Cubic Sr3CdF8 from first principles

This crystal was built from SrF2 (Fm-3m) by replacing 25% of the Sr by Cd in an ordered pattern.

PBE: plane-wave DFT (Quantum ESPRESSO), gave the structure
PBE0@PBE: hybrid DFT (GPAW), at the PBE geometry
PET-MAD-S 1.6: machine-learned potential, relaxed for itself
GLLB-SC: DFT with a model potential (GPAW), at the PBE geometry

Computing times, on virtual CPUs of a shared server
Method | k-points | One run
PBE (Quantum ESPRESSO) | 4×4×4 | not given
GLLB-SC (GPAW) | 4×4×4 | 2 min on 2 CPUs
PBE0@PBE (GPAW) | 3×3×3 | 74 s on 4 CPUs
PET-MAD-S 1.6 | n/a | under 1 s on 1 CPU
One run is the wall time to compute the 12-atom cell from scratch, at fixed geometry with those k-points, plus any analysis of its bands, orbitals and charges, which differs between methods.

The crystal is cubic (Pm-3m). Its primitive cell in POSCAR format:
Sr3CdF8
1.0
5.7661 0 0
0 5.7661 0
0 0 5.7661
F Cd Sr
8 1 3
Direct
0.7558 0.7558 0.7558
0.2442 0.7558 0.2442
0.2442 0.2442 0.7558
0.7558 0.2442 0.2442
0.2442 0.2442 0.2442
0.7558 0.2442 0.7558
0.7558 0.7558 0.2442
0.2442 0.7558 0.7558
0 0 0
0.5 0 0.5
0.5 0.5 0
0 0.5 0.5

Sr has 8 F at 2.52 Å; Cd has 8 F at 2.44 Å.

Band gap (eV): PBE gives 4.74, PBE0@PBE gives 7.65, GLLB-SC gives 8.83
Formation energy (eV/atom): PBE gives −3.482, PET-MAD-S 1.6 gives −3.820
Volume per atom (Å³): PBE gives 15.98, PET-MAD-S 1.6 gives 15.35
Mean static permittivity: PBE gives 8.9
Bulk modulus (GPa): PBE gives 71, PET-MAD-S 1.6 gives 81
Harmonic-mean electron mass (m_e): PBE gives 0.593, GLLB-SC gives 0.873
Harmonic-mean hole mass (m_e): PBE gives 3.75, GLLB-SC gives 3.75
Mean electronic permittivity: PBE gives 2.36
Shear modulus (GPa): PBE gives 26, PET-MAD-S 1.6 gives 32

In PBE the gap is indirect; the valence edge is mainly F p.

At 0 K, PBE finds it unstable, with imaginary vibration at the zone centre (down to 71i cm⁻¹).